Relaxed structures: Ti3S3Se2Te

A uniaxial stress strained Ti3S3Se2Te along [0001]. Positive strain is tensile. The atoms and the rest of the lattice relaxed, so that the only stress is the imposed one.

Ti3S3Se2Te (R3), relaxed in LDA (CP2K):
{"group": "R3", "cell": {"a": 5.913, "c": 17.728}, "sites": [["S", "9b", 0.0046, 0.6669, 0.252], ["Se", "3a", 0, 0, 0.0842], ["Se", "3a", 0, 0, 0.4176], ["Te", "3a", 0, 0, 0.7642], ["Ti", "9b", 0, 0.3402, 0.6593]]}

Ti3S3Se2Te (R3), +1.2% uniaxial strain along [0001], relaxed in r2SCAN+D3(BJ) (our DFT code):
{"group": "R3", "cell": {"a": 6.059, "c": 18.446}, "sites": [["S", "9b", 0.0005, 0.6716, 0.4108], ["Se", "3a", 0, 0, 0.5867], ["Se", "3a", 0, 0, 0.92], ["Te", "3a", 0, 0, 0.2396], ["Ti", "9b", 0, 0.3394, 0.3404]]}

Ti3S3Se2Te (R3), +1.2% uniaxial strain along [0001], relaxed in rVV10 (our DFT code):
{"group": "R3", "cell": {"a": 6.131, "c": 18.571}, "sites": [["S", "9b", 0.0004, 0.6715, 0.4113], ["Se", "3a", 0, 0, 0.5856], ["Se", "3a", 0, 0, 0.9189], ["Te", "3a", 0, 0, 0.2386], ["Ti", "9b", 0, 0.3398, 0.341]]}

Ti3S3Se2Te (R3), +1.2% uniaxial strain along [0001], relaxed in HSE06+D3(BJ) (our DFT code):
{"group": "R3", "cell": {"a": 5.954, "c": 17.681}, "sites": [["S", "9b", 0.0049, 0.6674, 0.252], ["Se", "3a", 0, 0, 0.0836], ["Se", "3a", 0, 0, 0.417], ["Te", "3a", 0, 0, 0.7636], ["Ti", "9b", 0.0001, 0.3389, 0.6599]]}

Ti3S3Se2Te (R3), +2.4% uniaxial strain along [0001], relaxed in r2SCAN+D3(BJ) (our DFT code):
{"group": "R3", "cell": {"a": 6.056, "c": 18.665}, "sites": [["S", "9b", 0.0048, 0.6671, 0.2566], ["Se", "3a", 0, 0, 0.0791], ["Se", "3a", 0, 0, 0.4125], ["Te", "3a", 0, 0, 0.7596], ["Ti", "9b", 0.006, 0.3333, 0.993]]}

Ti3S3Se2Te (R3), +2.4% uniaxial strain along [0001], relaxed in rVV10 (our DFT code):
{"group": "R3", "cell": {"a": 6.125, "c": 18.791}, "sites": [["S", "9b", 0.0047, 0.667, 0.2561], ["Se", "3a", 0, 0, 0.0802], ["Se", "3a", 0, 0, 0.4136], ["Te", "3a", 0, 0, 0.7607], ["Ti", "9b", 0.0064, 0.3334, 0.9924]]}

Ti3S3Se2Te (R3), +2.4% uniaxial strain along [0001], relaxed in HSE06+D3(BJ) (our DFT code):
{"group": "R3", "cell": {"a": 5.95, "c": 17.891}, "sites": [["S", "9b", 0.0006, 0.6715, 0.4139], ["Se", "3a", 0, 0, 0.5839], ["Se", "3a", 0, 0, 0.9172], ["Te", "3a", 0, 0, 0.2371], ["Ti", "9b", 0.0054, 0.3334, 0.6734]]}

Ti3S3Se2Te (R3), +3.6% uniaxial strain along [0001], relaxed in r2SCAN+D3(BJ) (our DFT code):
{"group": "R3", "cell": {"a": 6.054, "c": 18.884}, "sites": [["S", "9b", 0.0003, 0.6714, 0.4093], ["Se", "3a", 0, 0, 0.5884], ["Se", "3a", 0, 0, 0.9218], ["Te", "3a", 0, 0, 0.2412], ["Ti", "9b", 0, 0.3392, 0.3403]]}

Ti3S3Se2Te (R3), +3.6% uniaxial strain along [0001], relaxed in rVV10 (our DFT code):
{"group": "R3", "cell": {"a": 6.121, "c": 19.011}, "sites": [["S", "9b", 0.0003, 0.6713, 0.4098], ["Se", "3a", 0, 0, 0.5873], ["Se", "3a", 0, 0, 0.9206], ["Te", "3a", 0, 0, 0.2401], ["Ti", "9b", 0, 0.3396, 0.3409]]}

Ti3S3Se2Te (R3), +3.6% uniaxial strain along [0001], relaxed in HSE06+D3(BJ) (our DFT code):
{"group": "R3", "cell": {"a": 5.947, "c": 18.1}, "sites": [["S", "9b", 0.0047, 0.6672, 0.2536], ["Se", "3a", 0, 0, 0.0819], ["Se", "3a", 0, 0, 0.4153], ["Te", "3a", 0, 0, 0.7622], ["Ti", "9b", 0.0001, 0.3386, 0.66]]}

Ti3S3Se2Te (R3), +3.6% uniaxial strain along [0001], relaxed in LDA (CP2K):
{"group": "R3", "cell": {"a": 5.897, "c": 18.372}, "sites": [["S", "9b", 0.0001, 0.6709, 0.4122], ["Se", "3a", 0, 0, 0.5851], ["Se", "3a", 0, 0, 0.9185], ["Te", "3a", 0, 0, 0.238], ["Ti", "9b", 0.0065, 0.3333, 0.6739]]}

Ti3S3Se2Te (R3), +3.6% uniaxial strain along [0001], other dimensions held, relaxed in r2SCAN+D3(BJ) (our DFT code):
{"group": "R3", "cell": {"a": 6.063, "c": 18.884}, "sites": [["S", "9b", 0.0048, 0.667, 0.2575], ["Se", "3a", 0, 0, 0.0781], ["Se", "3a", 0, 0, 0.4115], ["Te", "3a", 0, 0, 0.7587], ["Ti", "9b", 0.006, 0.3333, 0.993]]}

Ti3S3Se2Te (R3), +3.6% uniaxial strain along [0001], other dimensions held, relaxed in rVV10 (our DFT code):
{"group": "R3", "cell": {"a": 6.137, "c": 19.011}, "sites": [["S", "9b", 0.0003, 0.6714, 0.4096], ["Se", "3a", 0, 0, 0.5874], ["Se", "3a", 0, 0, 0.9208], ["Te", "3a", 0, 0, 0.2403], ["Ti", "9b", 0, 0.3397, 0.3409]]}

Ti3S3Se2Te (R3), +3.6% uniaxial strain along [0001], other dimensions held, relaxed in HSE06+D3(BJ) (our DFT code):
{"group": "R3", "cell": {"a": 5.96, "c": 18.1}, "sites": [["S", "9b", 0.0047, 0.6672, 0.2538], ["Se", "3a", 0, 0, 0.0817], ["Se", "3a", 0, 0, 0.4151], ["Te", "3a", 0, 0, 0.762], ["Ti", "9b", 0, 0.3387, 0.66]]}
